Relaxed structures: Zn8SeTe7

Shear strain was applied to Zn8SeTe7 between [100] and [001]. The strain is the decrease of the right angle between them, in hundredths of a radian. Indices refer to the conventional cell of the ordered crystal (Pmm2). On the cubic axes of the simpler crystal in which Se and Te aren't told apart, [001] is of the type <100> and [100] is of the type <110>. Only the atoms relaxed in the strained cells.

Zn8SeTe7 (Pmm2), relaxed in optB88-vdW+U (VASP):
{"group": "Pmm2", "cell": {"a": 4.312, "b": 8.623, "c": 12.145}, "sites": [["Se", "1b", 0, 0.5, 0.8758], ["Te", "1a", 0, 0, 0.3752], ["Te", "1a", 0, 0, 0.8739], ["Te", "1b", 0, 0.5, 0.3748], ["Te", "2h", 0.5, 0.2537, 0.6298], ["Te", "2h", 0.5, 0.2539, 0.1202], ["Zn", "1c", 0.5, 0, 0.5044], ["Zn", "1c", 0.5, 0, 0.9991], ["Zn", "1d", 0.5, 0.5, 0.5007], ["Zn", "1d", 0.5, 0.5, 0.9873], ["Zn", "2g", 0, 0.2513, 0.2475], ["Zn", "2g", 0, 0.2628, 0.757]]}

Zn8SeTe7 (Pmm2), +1.2% shear strain between [100] and [001], relaxed in r2SCAN (VASP):
{"group": "Pm", "cell": {"a": 4.287, "b": 8.578, "c": 12.087, "beta": 90.69}, "sites": [["Se", "1b", 0.9949, 0.5, 0.875], ["Te", "1a", 0.0008, 0, 0.8747], ["Te", "1a", 0.9991, 0, 0.3746], ["Te", "1b", 0.0022, 0.5, 0.3752], ["Te", "2c", 0.4966, 0.2531, 0.6297], ["Te", "2c", 0.4994, 0.2544, 0.1202], ["Zn", "1a", 0.5024, 0, 0.5037], ["Zn", "1a", 0.5047, 0, 0.0001], ["Zn", "1b", 0.4953, 0.5, 0.9866], ["Zn", "1b", 0.5061, 0.5, 0.5011], ["Zn", "2c", 0.0027, 0.252, 0.2475], ["Zn", "2c", 0.9985, 0.2616, 0.7571]]}

Zn8SeTe7 (Pmm2), +1.2% shear strain between [100] and [001], relaxed in PBEsol (GPAW):
{"group": "Pm", "cell": {"a": 4.25, "b": 8.5, "c": 11.973, "beta": 90.69}, "sites": [["Se", "1b", 0.9992, 0.5, 0.8757], ["Te", "1a", 0.9985, 0, 0.3753], ["Te", "1a", 0.9986, 0, 0.874], ["Te", "1b", 0.9986, 0.5, 0.3747], ["Te", "2c", 0.4982, 0.2535, 0.6296], ["Te", "2c", 0.4986, 0.2539, 0.1204], ["Zn", "1a", 0.5014, 0, 0.5043], ["Zn", "1a", 0.5018, 0, 0.9994], ["Zn", "1b", 0.5014, 0.5, 0.9874], ["Zn", "1b", 0.5017, 0.5, 0.5005], ["Zn", "2c", 0.0011, 0.2621, 0.7568], ["Zn", "2c", 0.0015, 0.251, 0.2476]]}

Zn8SeTe7 (Pmm2), +2.4% shear strain between [100] and [001], relaxed in r2SCAN (VASP):
{"group": "Pm", "cell": {"a": 4.287, "b": 8.578, "c": 12.087, "beta": 91.38}, "sites": [["Se", "1b", 0.9986, 0.5, 0.8751], ["Te", "1a", 0.9974, 0, 0.3747], ["Te", "1a", 0.9976, 0, 0.8746], ["Te", "1b", 0.998, 0.5, 0.375], ["Te", "2c", 0.4953, 0.2533, 0.6296], ["Te", "2c", 0.4972, 0.2543, 0.1202], ["Zn", "1a", 0.5035, 0, 0.5039], ["Zn", "1a", 0.5045, 0, 0], ["Zn", "1b", 0.5037, 0.5, 0.9868], ["Zn", "1b", 0.5044, 0.5, 0.501], ["Zn", "2c", 0.0005, 0.2616, 0.7571], ["Zn", "2c", 0.0031, 0.2519, 0.2475]]}

Zn8SeTe7 (Pmm2), +2.4% shear strain between [100] and [001], relaxed in PBEsol (GPAW):
{"group": "Pm", "cell": {"a": 4.25, "b": 8.5, "c": 11.974, "beta": 91.38}, "sites": [["Se", "1b", 0.9983, 0.5, 0.8757], ["Te", "1a", 0.9971, 0, 0.3753], ["Te", "1a", 0.9972, 0, 0.874], ["Te", "1b", 0.9972, 0.5, 0.3746], ["Te", "2c", 0.4964, 0.2535, 0.6295], ["Te", "2c", 0.4972, 0.2539, 0.1204], ["Zn", "1a", 0.5029, 0, 0.5043], ["Zn", "1a", 0.5036, 0, 0.9994], ["Zn", "1b", 0.5029, 0.5, 0.9874], ["Zn", "1b", 0.5033, 0.5, 0.5005], ["Zn", "2c", 0.0021, 0.2621, 0.7568], ["Zn", "2c", 0.0031, 0.251, 0.2477]]}

Zn8SeTe7 (Pmm2), +3.6% shear strain between [100] and [001], relaxed in r2SCAN (VASP):
{"group": "Pm", "cell": {"a": 4.287, "b": 8.578, "c": 12.088, "beta": 92.06}, "sites": [["Se", "1b", 0.9981, 0.5, 0.8751], ["Te", "1a", 0.9954, 0, 0.8745], ["Te", "1a", 0.9958, 0, 0.3748], ["Te", "1b", 0.9956, 0.5, 0.375], ["Te", "2c", 0.4943, 0.2533, 0.6296], ["Te", "2c", 0.4962, 0.2542, 0.1202], ["Zn", "1a", 0.5043, 0, 0.504], ["Zn", "1a", 0.505, 0, 0.9999], ["Zn", "1b", 0.5045, 0.5, 0.501], ["Zn", "1b", 0.5051, 0.5, 0.9869], ["Zn", "2c", 0.0025, 0.2617, 0.7571], ["Zn", "2c", 0.0051, 0.2517, 0.2476]]}

Zn8SeTe7 (Pmm2), +3.6% shear strain between [100] and [001], relaxed in PBEsol (GPAW):
{"group": "Pm", "cell": {"a": 4.251, "b": 8.5, "c": 11.975, "beta": 92.06}, "sites": [["Se", "1b", 0.9975, 0.5, 0.8756], ["Te", "1a", 0.9957, 0, 0.3752], ["Te", "1a", 0.9957, 0, 0.874], ["Te", "1b", 0.9959, 0.5, 0.3746], ["Te", "2c", 0.4945, 0.2535, 0.6295], ["Te", "2c", 0.4958, 0.2539, 0.1204], ["Zn", "1a", 0.5044, 0, 0.5043], ["Zn", "1a", 0.5054, 0, 0.9995], ["Zn", "1b", 0.5043, 0.5, 0.9875], ["Zn", "1b", 0.505, 0.5, 0.5005], ["Zn", "2c", 0.0031, 0.2621, 0.7569], ["Zn", "2c", 0.0046, 0.251, 0.2477]]}

Zn8SeTe7 (Pmm2), +3.6% shear strain between [100] and [001], relaxed in optB88-vdW+U (VASP):
{"group": "Pm", "cell": {"a": 4.313, "b": 8.623, "c": 12.147, "beta": 92.06}, "sites": [["Se", "1b", 0.9979, 0.5, 0.8757], ["Te", "1a", 0.9961, 0, 0.8739], ["Te", "1a", 0.9962, 0, 0.3751], ["Te", "1b", 0.996, 0.5, 0.3747], ["Te", "2c", 0.4943, 0.2536, 0.6298], ["Te", "2c", 0.4964, 0.2539, 0.1201], ["Zn", "1a", 0.5044, 0, 0.5044], ["Zn", "1a", 0.5054, 0, 0.9992], ["Zn", "1b", 0.504, 0.5, 0.9873], ["Zn", "1b", 0.5045, 0.5, 0.5008], ["Zn", "2c", 0.0023, 0.2627, 0.7571], ["Zn", "2c", 0.0048, 0.2513, 0.2475]]}
